BaSrCd4Si4 (Cm)

The starting structure is that of SrAl4 (I4/mmm), with half of the Sr replaced by Ba and Al replaced by equal parts of Cd and Si in one ordered arrangement.

Quantum ESPRESSO relaxed the cell in PBEsol, with GBRV 1.5 ultrasoft PBEsol pseudopotentials, cutoffs of 45 Ry for the orbitals and 360 Ry for the density, and Gaussian smearing of 0.1 eV. A copy was also relaxed with the machine-learned potential PET-OMat-S.

Computing times, on virtual CPUs of a shared server
Method | k-points | One run
PBEsol (Quantum ESPRESSO) | 7×7×4 | 4 min on 8 CPUs
PET-OMat-S | n/a | under 1 s on 1 CPU
One run is the wall time to compute the 10-atom cell from scratch, at fixed geometry with those k-points, plus any analysis of its bands, orbitals and charges, which differs between methods.

The density of states is a broadened average over interpolated bands, and can be 20% or more from the value at the Fermi level itself. The k-mesh alone can make changes of about 3% in the density of states, so its trend here is hardly resolved.

The crystal is monoclinic (Cm). Its primitive cell in extended XYZ format, in Å:
10
Lattice="6.5003 0.0005 -0.0013 4.9174 4.2513 -0.0013 -3.3013 -1.2294 8.1943" pbc="T T T"
Si 1.56 0.581 2.912
Si 3.792 1.412 1.707
Si 5.951 2.216 2.545
Si 4.351 1.62 6.623
Sr -1.57 -0.585 4.087
Cd 8.161 3.039 1.086
Cd 6.422 2.392 5.129
Cd -0.042 -0.015 7.184
Cd 2.188 0.815 5.517
Ba 0.001 0.001 0.075

Property | PBEsol | PET-OMat-S
Formation energy (eV/atom) | −0.204 | −0.154
Volume per atom (Å³) | 22.64 | 23.98
Bulk modulus (GPa) | n/a | 50
Density of states at E_F (states/eV per atom) | 0.33 | n/a

It has no band gap in PBEsol. With 9×9×5 k-points in place of 7×7×4, PBEsol gives a density of states at E_F of 0.30 states/eV per atom.

At 0 K, PET-OMat-S finds no imaginary vibration in a supercell of 40 atoms.